Relaxed structures: WRh3

Films of WRh3 with (10-11) faces were cut to different thicknesses. Each has the bulk's composition, and bare surfaces. The in-plane lattice was held at the bulk's, and all atoms relaxed.

The (10-11) surface of WRh3 (P63/mmc), 6.4 Å film, relaxed in r2SCAN:
16
Lattice="5.4651 0 0 -2.7325 6.4228 0 0 0 18.8425" pbc="T T F"
Rh 2.733 4.499 6.575
W 0 4.539 6.769
Rh 1.375 0.086 7.591
Rh 4.09 0.086 7.591
Rh 1.371 2.785 8
Rh 4.095 2.785 8
W 2.733 4.815 9.077
Rh 0 4.736 9.204
Rh 0 1.145 9.638
W 2.733 1.065 9.765
Rh 1.371 3.095 10.843
Rh 4.095 3.095 10.843
Rh -1.375 5.794 11.252
Rh 1.375 5.794 11.252
W 0 1.342 12.074
Rh 2.733 1.381 12.267

The (10-11) surface of WRh3 (P63/mmc), 6.4 Å film, relaxed in PBEsol:
16
Lattice="5.4388 0 0 -2.7194 6.3965 0 0 0 18.8425" pbc="T T F"
Rh 2.719 4.479 6.596
W 0 4.519 6.762
Rh 1.366 0.088 7.599
Rh 4.072 0.088 7.599
Rh 1.361 2.769 8.013
Rh 4.078 2.769 8.013
W 2.719 4.791 9.095
Rh 0 4.722 9.2
Rh 0 1.134 9.643
W 2.719 1.065 9.748
Rh 1.361 3.087 10.83
Rh 4.078 3.087 10.83
Rh -1.366 5.768 11.244
Rh 1.366 5.768 11.244
W 0 1.337 12.081
Rh 2.719 1.378 12.247

The (10-11) surface of WRh3 (P63/mmc), 9.6 Å film, relaxed in r2SCAN:
24
Lattice="5.4651 0 0 -2.7325 6.4228 0 0 0 22.0293" pbc="T T F"
Rh 2.733 4.472 6.584
W 0 4.552 6.758
Rh 1.37 0.102 7.562
Rh 4.095 0.102 7.562
Rh 1.366 2.772 8.042
Rh 4.099 2.772 8.042
W 2.733 4.844 9.072
Rh 0 4.756 9.191
W 2.733 1.029 9.672
Rh 0 1.061 9.685
Rh 1.375 3.082 10.774
Rh 4.09 3.082 10.774
Rh -1.375 5.738 11.255
Rh 1.375 5.738 11.255
Rh 2.733 1.336 12.345
W 0 1.368 12.357
Rh 0 4.064 12.838
W 2.733 3.976 12.958
Rh -1.366 6.049 13.988
Rh 1.366 6.049 13.988
Rh 1.362 2.295 14.467
Rh 4.103 2.295 14.467
W 0 4.268 15.272
Rh 2.733 4.348 15.446

The (10-11) surface of WRh3 (P63/mmc), 9.6 Å film, relaxed in PBEsol:
24
Lattice="5.4388 0 0 -2.7194 6.3965 0 0 0 22.0293" pbc="T T F"
Rh 2.719 4.455 6.604
W 0 4.528 6.76
Rh 1.363 0.102 7.579
Rh 4.076 0.102 7.579
Rh 1.358 2.756 8.056
Rh 4.081 2.756 8.056
W 2.719 4.817 9.089
Rh 0 4.739 9.196
W 2.719 1.028 9.674
Rh 0 1.055 9.687
Rh 1.365 3.072 10.773
Rh 4.074 3.072 10.773
Rh -1.365 5.713 11.256
Rh 1.365 5.713 11.256
Rh 2.719 1.332 12.343
W 0 1.36 12.355
Rh 0 4.045 12.833
W 2.719 3.967 12.941
Rh -1.358 6.028 13.973
Rh 1.358 6.028 13.973
Rh 1.357 2.286 14.45
Rh 4.082 2.286 14.45
W 0 4.256 15.269
Rh 2.719 4.33 15.425

The (10-11) surface of WRh3 (P63/mmc), 12.7 Å film, relaxed in r2SCAN:
32
Lattice="5.4651 0 0 -2.7325 6.4228 0 0 0 25.2161" pbc="T T F"
Rh 2.733 4.462 6.57
W 0 4.556 6.751
Rh 1.366 0.096 7.55
Rh 4.099 0.096 7.55
Rh 1.368 2.773 8.049
Rh 4.098 2.773 8.049
W 2.733 4.836 9.054
Rh 0 4.774 9.188
W 2.733 1.035 9.652
Rh 0 1.057 9.678
Rh 1.369 3.088 10.769
Rh 4.096 3.088 10.769
Rh -1.373 5.728 11.269
Rh 1.373 5.728 11.269
Rh 2.733 1.336 12.336
W 0 1.361 12.336
Rh 0 4.002 12.88
W 2.733 3.977 12.88
Rh -1.373 6.033 13.947
Rh 1.373 6.033 13.947
Rh 1.363 2.249 14.447
Rh 4.102 2.249 14.447
Rh 2.733 4.28 15.538
W 0 4.303 15.564
Rh 2.733 0.564 16.028
W 0 0.502 16.162
Rh 1.365 2.565 17.167
Rh 4.1 2.565 17.167
Rh -1.366 5.242 17.666
Rh 1.366 5.242 17.666
W 2.733 0.781 18.465
Rh 0 0.876 18.646

The (10-11) surface of WRh3 (P63/mmc), 12.7 Å film, relaxed in PBEsol:
32
Lattice="5.4388 0 0 -2.7194 6.3965 0 0 0 25.2161" pbc="T T F"
Rh 2.719 4.445 6.599
W 0 4.531 6.761
Rh 1.36 0.095 7.574
Rh 4.079 0.095 7.574
Rh 1.359 2.756 8.068
Rh 4.08 2.756 8.068
W 2.719 4.808 9.079
Rh 0 4.753 9.199
W 2.719 1.03 9.663
Rh 0 1.05 9.686
Rh 1.36 3.075 10.774
Rh 4.079 3.075 10.774
Rh -1.364 5.702 11.276
Rh 1.364 5.702 11.276
Rh 2.719 1.331 12.339
W 0 1.353 12.34
Rh 0 3.985 12.878
W 2.719 3.963 12.876
Rh -1.364 6.01 13.941
Rh 1.364 6.01 13.941
Rh 1.36 2.241 14.442
Rh 4.079 2.241 14.442
Rh 2.719 4.265 15.53
W 0 4.286 15.553
Rh 2.719 0.563 16.017
W 0 0.507 16.137
Rh 1.361 2.56 17.148
Rh 4.078 2.56 17.148
Rh -1.36 5.221 17.642
Rh 1.36 5.221 17.642
W 2.719 0.785 18.456
Rh 0 0.871 18.617

The (10-11) surface of WRh3 (P63/mmc), 15.9 Å film, relaxed in r2SCAN:
40
Lattice="5.4651 0 0 -2.7325 6.4228 0 0 0 28.4029" pbc="T T F"
Rh 2.733 4.464 6.562
W 0 4.557 6.746
Rh 1.365 0.095 7.546
Rh 4.1 0.095 7.546
Rh 1.368 2.775 8.042
Rh 4.097 2.775 8.042
W 2.733 4.836 9.046
Rh 0 4.781 9.184
W 2.733 1.04 9.643
Rh 0 1.061 9.673
Rh 1.369 3.092 10.762
Rh 4.097 3.092 10.762
Rh -1.372 5.734 11.268
Rh 1.372 5.734 11.268
W 0 1.36 12.325
Rh 2.733 1.351 12.332
Rh 0 4.003 12.877
W 2.733 3.982 12.863
Rh -1.367 6.04 13.941
Rh 1.367 6.04 13.941
Rh 1.366 2.238 14.462
Rh 4.099 2.238 14.462
W 0 4.295 15.54
Rh 2.733 4.275 15.526
W 0 0.495 16.078
Rh 2.733 0.504 16.07
Rh 1.36 2.544 17.135
Rh 4.105 2.544 17.135
Rh -1.364 5.186 17.641
Rh 1.364 5.186 17.641
Rh 0 0.794 18.73
W 2.733 0.815 18.76
Rh 2.733 3.497 19.219
W 0 3.442 19.357
Rh -1.364 5.503 20.361
Rh 1.364 5.503 20.361
Rh 1.365 1.76 20.857
Rh 4.1 1.76 20.857
W 2.733 3.721 21.657
Rh 0 3.814 21.841

The (10-11) surface of WRh3 (P63/mmc), 15.9 Å film, relaxed in PBEsol:
40
Lattice="5.4388 0 0 -2.7194 6.3965 0 0 0 28.4029" pbc="T T F"
Rh 2.719 4.445 6.598
W 0 4.528 6.76
Rh 1.359 0.093 7.576
Rh 4.08 0.093 7.576
Rh 1.359 2.755 8.066
Rh 4.08 2.755 8.066
W 2.719 4.806 9.078
Rh 0 4.757 9.2
W 2.719 1.033 9.662
Rh 0 1.052 9.687
Rh 1.359 3.076 10.773
Rh 4.079 3.076 10.773
Rh -1.363 5.705 11.28
Rh 1.363 5.705 11.28
Rh 2.719 1.343 12.341
W 0 1.35 12.335
Rh 0 3.984 12.879
W 2.719 3.965 12.868
Rh -1.358 6.014 13.941
Rh 1.358 6.014 13.941
Rh 1.361 2.229 14.462
Rh 4.078 2.229 14.462
W 0 4.279 15.535
Rh 2.719 4.26 15.524
W 0 0.497 16.068
Rh 2.719 0.505 16.062
Rh 1.356 2.539 17.123
Rh 4.083 2.539 17.123
Rh -1.36 5.168 17.63
Rh 1.36 5.168 17.63
Rh 0 0.796 18.716
W 2.719 0.815 18.741
Rh 2.719 3.487 19.203
W 0 3.438 19.325
Rh -1.36 5.489 20.337
Rh 1.36 5.489 20.337
Rh 1.359 1.755 20.827
Rh 4.08 1.755 20.827
W 2.719 3.716 21.642
Rh 0 3.799 21.805
